Crystal record: NaAu3ZrTe4 (Imm2)

This crystal was modelled from NaAu3ZrTe4 (P-43m) by rearranging the Na and Au atoms into a pattern of space group Imm2.

How was it computed?
The geometry is from PBEsol (our DFT code, 420 eV cutoff) under symmetry constraints. Single-point runs followed with the hybrid HSE06 (our DFT code).

Computing times, on virtual CPUs of a shared AMD EPYC server
Method | k-points | One run
PBEsol (our DFT code) | 3×3×3 | 2 min on 1 CPU
r2SCAN (VASP) | 3×3×3 | not given
HSE06 (our DFT code) | 2×2×2 | 77 s on 2 CPUs
Hartree-Fock (our DFT code) | 2×2×2 | 3 min on 2 CPUs
One run is the wall time to compute the 18-atom cell from scratch, at fixed geometry with those k-points, plus any analysis of its bands, orbitals and charges, which differs between methods.

Spin-orbit coupling is left out of the properties listed below, though the crystal holds Te.

Where are the atoms?
The crystal is orthorhombic (Imm2). Its primitive cell in extended XYZ format, in Å:
18
Lattice="6.7622 0.0119 6.305 0 6.3169 6.3169 -6.7622 0.0119 6.305" pbc="T T T"
Na -6.543 0.012 6.305
Na -6.759 3.17 9.463
Au -0.196 0.012 6.305
Au 0.04 3.17 9.463
Au 3.375 6.254 9.595
Au 3.375 0.087 9.332
Au 3.375 3.302 12.547
Au 3.375 3.039 6.38
Zr -3.206 3.17 9.463
Zr 3.201 3.17 9.463
Te -4.8 1.617 7.91
Te 1.593 1.525 7.818
Te -4.8 4.723 11.017
Te 1.593 4.815 11.109
Te -1.684 4.764 7.869
Te -1.89 4.792 14.158
Te -1.684 1.576 11.058
Te -1.89 1.548 4.769

What does the calculation predict?
Property | PBEsol | HSE06
Band gap (eV) | 0.34 | 1.22
Formation energy (eV/atom) | −0.372 | n/a
Volume per atom (Å³) | 29.87 | n/a
Harmonic-mean electron mass (m_e) | 0.104 | n/a

In PBEsol the gap is direct in this ordered cell; the valence edge is mainly Te p and Au d; the conduction edge is mainly Au s and Te s. Hartree-Fock typically makes a semiconductor's gap 5.9 eV too wide. Hartree-Fock in our DFT code disagrees on the band gap, giving 6.62 eV. r2SCAN in the program VASP disagrees on the formation energy, giving −0.499 eV/atom.

What is known of its stability?
At 0 K, PBEsol finds a vibration that is very soft or unstable. In PBEsol another ordering, of space group P-43m, lies 59 meV/atom lower.